Computed properties of Ti4Ge2SnPb (P2/m)

Ti4Ge2SnPb was derived from Ti2CSn (R-3m) by replacing 50% of the Sn by Pb in an ordered pattern, then replacing C by Ge.

Method
r2SCAN: meta-GGA DFT (our DFT code), gave the structure
HSE06: hybrid DFT (our DFT code), relaxed for itself
PBEsol: plane-wave DFT (our DFT code), relaxed for itself

Computing times, on virtual CPUs of a shared AMD EPYC server
Method | k-points | One run
r2SCAN (our DFT code) | 11×7×5 | 94 s on 1 CPU
r2SCAN (GPAW) | 11×7×5 | not given
PBEsol (our DFT code) | 11×7×5 | 67 s on 1 CPU
r2SCAN+SOC (our DFT code) | 11×7×5 | 2.2 min on 2 CPUs
MS0 (VASP) | 11×7×5 | not given
HSE06 (our DFT code) | 9×6×4 | 58 s on 6 CPUs
One run is the wall time to compute the 8-atom cell from scratch, at fixed geometry with those k-points, plus any analysis of its bands, orbitals and charges, which differs between methods.

HSE06 tends to make a metal's bands too wide and its moments too large, so a GGA is often nearer to measurement. The density of states is a broadened average over interpolated bands, and can be 20% or more from the value at the Fermi level itself.

Structure
The crystal is monoclinic (P2/m). Its primitive cell in JSON:
{"lattice_angstrom": [[3.6095, 0.0, 0.0], [0.0, -6.2562, -0.0019], [0.0, 2.0835, -6.943]], "species": ["Ge", "Ge", "Ti", "Ti", "Ti", "Ti", "Pb", "Sn"], "fractional": [[0.5, 0.0, 0.5], [0.0, 0.5, 0.5], [0.0, 0.7607, 0.2887], [0.5, 0.2664, 0.292], [0.0, 0.2393, 0.7113], [0.5, 0.7336, 0.708], [0.0, 0.0, 0.0], [0.5, 0.5, 0.0]]}

Stability
At 0 K, PBEsol finds no imaginary vibration at the zone centre.

Properties
Formation energy (eV/atom): r2SCAN gives −0.300, HSE06 gives −0.273, PBEsol gives −0.307
Volume per atom (Å³): r2SCAN gives 19.60, HSE06 gives 19.37, PBEsol gives 19.02
Bulk modulus (GPa): HSE06 gives 102, PBEsol gives 99
Density of states at E_F (states/eV per atom): r2SCAN gives 0.61, HSE06 gives 0.33, PBEsol gives 0.65
Shear modulus (GPa): HSE06 gives 32, PBEsol gives 31

It has no band gap in r2SCAN, and the states at the Fermi level are mainly Ti d. It has none in HSE06 either.